Ta2WMo3C3N3 (P31m)

This crystal was built from TaNbCN (P3m1; itself made from NbN by substitution) by replacing 33.3% of the Ta by W in an ordered pattern, then replacing Nb by Mo.

Structure relaxed by r2SCAN in the program VASP. Relaxed separately: PBEsol (VASP) and the machine-learned potential PET-OMat-S.

Computing times, on virtual CPUs of a shared Intel Xeon server
Method | k-points | One run
r2SCAN (VASP) | 7×7×6 | not given
r2SCAN (GPAW) | 7×7×6 | 5.3 min on 8 CPUs
PBEsol (VASP) | 7×7×6 | not given
r2SCAN+rVV10 (VASP) | 7×7×6 | not given
PET-OMat-S | n/a | under 1 s on 1 CPU
One run is the wall time to compute the 12-atom cell from scratch, at fixed geometry with those k-points, plus any analysis of its bands, orbitals and charges, which differs between methods.

The formation energy's elemental references include diamond-cubic C. The density of states is a broadened average over interpolated bands, and can be 20% or more from the value at the Fermi level itself.

data_Ta2WMo3C3N3
_symmetry_space_group_name_H-M 'P31m'
_symmetry_Int_Tables_number 157
_cell_length_a 5.083
_cell_length_b 5.083
_cell_length_c 5.553
_cell_angle_alpha 90
_cell_angle_beta 90
_cell_angle_gamma 120
loop_
_atom_site_label
_atom_site_fract_x
_atom_site_fract_y
_atom_site_fract_z
C1 0 0.3293 0.0051
N1 0 0.3288 0.4958
Mo1 0 0.6649 0.2456
W1 0 0 0.7544
Ta1 0.3333 0.6667 0.753

Property | Method and value
Formation energy (eV/atom) | r2SCAN gives −0.476, PBEsol gives −0.505, PET-OMat-S gives −0.346
Volume per atom (Å³) | r2SCAN gives 10.36, PBEsol gives 10.16, PET-OMat-S gives 10.42
Bulk modulus (GPa) | PET-OMat-S gives 330
Density of states within 0.4 eV of E_F (states/eV per atom) | r2SCAN gives 0.24, PBEsol gives 0.28

It has no band gap in r2SCAN, and the states at the Fermi level are mainly Mo d and Ta d.

At 0 K, PET-OMat-S finds no imaginary vibration in a supercell of 48 atoms.